Relaxed structures: FeNi3S4

One point defect at a time was put into FeNi3S4: Fe vacancy; Fe-on-Ni antisite. The perfect cell has 32 atoms. Its lattice was held, and the atoms relaxed.

FeNi3S4 (P-43m), spin-polarized, relaxed in r2SCAN (VASP) (doubtful):
{"group": "P-43m", "cell": {"a": 5.143}, "sites": [["Fe", "1b", 0.5, 0.5, 0.5], ["Ni", "3c", 0, 0.5, 0.5], ["S", "4e", 0.2554, 0.2554, 0.7446]]}

A neutral Fe vacancy in FeNi3S4 (P-43m), 32-atom cell, spin-polarized, relaxed in r2SCAN (VASP) (doubtful):
{"group": "I-43m", "cell": {"a": 10.285}, "sites": [["Fe", "6b", 0, 0, 0.5], ["Ni", "12d", 0, 0.25, 0.5], ["Ni", "12e", 0, 0, 0.2465], ["S", "8c", 0.112, 0.112, 0.112], ["S", "24g", 0.1221, 0.1221, 0.6232]]}

A neutral Fe vacancy in FeNi3S4 (P-43m), 32-atom cell, spin-polarized, relaxed in PBEsol (VASP):
{"group": "I-43m", "cell": {"a": 10.076}, "sites": [["Fe", "6b", 0, 0, 0.5], ["Ni", "12d", 0, 0.25, 0.5], ["Ni", "12e", 0, 0, 0.2475], ["S", "8c", 0.1186, 0.1186, 0.1186], ["S", "24g", 0.1226, 0.1226, 0.6248]]}
